Relaxed structures: Ge5Si7

One point defect at a time was put into Ge5Si7: Ge vacancy (site 4 of 5); Ge vacancy (site 5 of 5). The perfect cell has 24 atoms. Its lattice was held, and the atoms relaxed.

Ge5Si7 (P1), relaxed in PBEsol (GPAW):
24
Lattice="-2.2548 3.9198 6.3907 2.2548 3.9198 -6.3907 -10.1624 1.9599 -0.0055" pbc="T T T"
Si 0.009 3.919 -4.794
Ge -4.556 3.921 -3.986
Ge -7.902 5.879 -3.998
Ge -1.095 5.879 -3.978
Si -1.093 1.959 -1.579
Si -4.555 3.92 -1.587
Si -7.908 5.88 -1.577
Si -1.093 5.879 -1.579
Si -4.555 7.84 -1.587
Si -5.659 1.96 -0.831
Si -9.02 3.92 -0.802
Ge -2.26 3.919 -0.803
Si -5.659 5.88 -0.831
Si -9.02 7.84 -0.802
Ge -5.643 1.961 1.569
Si -9.045 3.92 1.56
Si -2.246 3.919 1.597
Ge -5.643 5.88 1.569
Si -9.045 7.84 1.56
Ge -6.811 3.921 2.405
Ge -10.157 5.879 2.393
Ge -3.35 5.879 2.412
Si -10.163 5.88 4.814
Ge -4.515 3.919 5.588

A neutral Ge vacancy (site 4 of 5) in Ge5Si7 (P1), 24-atom cell, relaxed in PBEsol (GPAW):
23
Lattice="-2.2548 3.9198 6.3907 2.2548 3.9198 -6.3907 -10.1624 1.9599 -0.0055" pbc="T T T"
Si -0.044 3.89 -4.78
Ge -3.4 5.839 -4.766
Ge -4.318 3.648 -4.008
Ge -7.866 5.817 -3.999
Si -1.134 1.992 -1.642
Si -4.504 3.888 -1.585
Si -7.886 5.878 -1.565
Si -1.081 5.891 -1.566
Si -5.604 5.871 -0.95
Si -5.654 1.971 -0.785
Si -9.042 3.924 -0.828
Ge -2.24 3.936 -0.754
Si -8.998 7.839 -0.782
Si -9.086 3.938 1.554
Si -2.365 4.041 1.634
Si -8.908 7.778 1.587
Ge -3.726 5.97 2.321
Ge -3.32 1.99 2.417
Ge -6.782 3.992 2.396
Ge -10.21 5.92 2.402
Si -6.784 3.951 4.827
Si -10.154 5.885 4.826
Ge -4.488 3.946 5.602

A neutral Ge vacancy (site 5 of 5) in Ge5Si7 (P1), 24-atom cell, relaxed in PBEsol (GPAW):
23
Lattice="-2.2548 3.9198 6.3907 2.2548 3.9198 -6.3907 -10.1624 1.9599 -0.0055" pbc="T T T"
Ge -3.304 5.825 -4.823
Si 0.565 3.697 -4.729
Ge -4.8 4.056 -4.002
Ge -0.892 5.652 -4.049
Si -1.1 5.826 -1.665
Si -1.12 1.917 -1.606
Si -4.602 3.933 -1.594
Si -4.526 7.833 -1.542
Si -7.978 5.895 -1.432
Si -5.674 1.953 -0.839
Si -9.053 3.887 -0.827
Ge -2.28 3.892 -0.834
Si -5.702 5.893 -0.817
Ge -2.193 7.772 -0.756
Si -9.095 7.87 -0.764
Si -8.992 4.006 1.528
Si -2.297 3.846 1.576
Ge -5.713 6.013 1.597
Si -9.439 8.168 1.588
Ge -6.722 3.915 2.423
Ge -3.293 5.896 2.379
Ge -10.183 5.954 2.352
Si -10.181 5.857 4.786
